Tetragonal SnZn3Se4 from first principles

SnZn3Se4 was built from SnGe3Se4 (I4/mmm; itself made from GeSe by substitution) by replacing Ge by Zn.

The geometry is from r2SCAN (VASP, 500 eV cutoff) under symmetry constraints. Values from PBEsol (VASP) and the machine-learned potential PET-OMat-S follow a separate relaxation.

Computing times, on virtual CPUs of a shared Intel Xeon server
Method | k-points | One run
r2SCAN (VASP) | 9×9×9 | 3.8 min on 16 CPUs
PBEsol (VASP) | 9×9×9 | 2.3 min on 2 CPUs
HSE06 (VASP) | 5×5×5 | 61 min on 16 CPUs
PET-OMat-S | n/a | under 1 s on 1 CPU
One run is the wall time to compute the 8-atom cell from scratch, at fixed geometry with those k-points, plus any analysis of its bands, orbitals and charges, which differs between methods.

A machine-learned potential finds that this structure, once disturbed, distorts and gains at least 117 meV per atom. The density of states is a broadened average over interpolated bands, and can be 20% or more from the value at the Fermi level itself.

Formation energy (eV/atom): r2SCAN gives −0.459, PBEsol gives −0.390, PET-OMat-S gives −0.385
Volume per atom (Å³): r2SCAN gives 20.81, PBEsol gives 20.25, PET-OMat-S gives 21.40
Density of states at E_F (states/eV per atom): r2SCAN gives 0.21, PBEsol gives 0.23

It has no band gap in r2SCAN.

At 0 K, PET-OMat-S finds it unstable, with imaginary vibration at the zone centre (down to 71i cm⁻¹).

data_SnZn3Se4
_symmetry_space_group_name_H-M 'I4/mmm'
_symmetry_Int_Tables_number 139
_cell_length_a 5.546
_cell_length_b 5.546
_cell_length_c 10.828
_cell_angle_alpha 90
_cell_angle_beta 90
_cell_angle_gamma 90
loop_
_atom_site_label
_atom_site_fract_x
_atom_site_fract_y
_atom_site_fract_z
Zn1 0 0.5 0.25
Zn2 0 0 0.5
Se1 0 0.5 0
Se2 0 0 0.2629
Sn1 0 0 0